Crystal record: Ti3Co2Si3 (P63/mcm)

The starting structure is that of Ti3V2Si3 (P63/mcm), with V replaced by Co.

VASP relaxed the atoms and the lattice in PBE, with PBE PAW potentials (Si, Ti_pv, Co), a 520 eV cutoff, Gaussian smearing of 0.1 eV and 4×4×6 k-points along the computed cell's own vectors. The spins are collinear and spin–orbit coupling is left out, so no moment has an orbital part. An atom's moment is the part within a sphere round it, so the atoms' moments needn't add up to the cell's.

Computing times, on virtual CPUs of a shared Intel Xeon server
Method | k-points | Work | Runs | Total CPU time
PBE (VASP) | 4×4×6 | 1 cell of 16 atoms, relaxed | 4 | 34 min
A total includes any relaxation, mostly from another method's geometry, and further runs for band edges, spin states, other properties or references, whose cells and meshes can differ.

The PBE formation energy is against the pure elements, each relaxed by the same method, and has no fitted corrections. In a test on known compounds, such values lay typically 0.05 eV per atom from measured enthalpies, and over 0.18 in one case of ten. It doesn't show whether the crystal is stable against other compounds.

Property | Method and value
Net spin moment of the 16-atom cell | PBE gives 0.00 μB
Formation energy | PBE gives −0.655 eV/atom
Volume | PBE gives 13.22 Å³ per atom

In PBE the state given has no atom with a moment of 0.1 μB or more, and no gap or one of under 0.1 eV. Its spins started with sizes of 2.5 μB on Co. The crystal was first relaxed from a start with parallel spins, and two other patterns of signs were then tried at that geometry. Both ended with much the same moments as the first. An order that wasn't tried may lie lower. The relaxation kept the symmetry of the atoms and their starting spins. Any distortions of under 0.02 Å were then averaged out.

The crystal is hexagonal, P63/mcm (No. 193), with a = 7.060 Å, c = 4.901 Å. These and the sites are of the conventional cell, and the computed one has 16 atoms.

Element | Site | Position | Spin moment in PBE (μB)
Si | 6g | 0, 0.4111, 1/4 | 0.00
Ti | 6g | 0, 0.2343, 3/4 | 0.00
Co | 4d | 1/3, 2/3, 0 | 0.00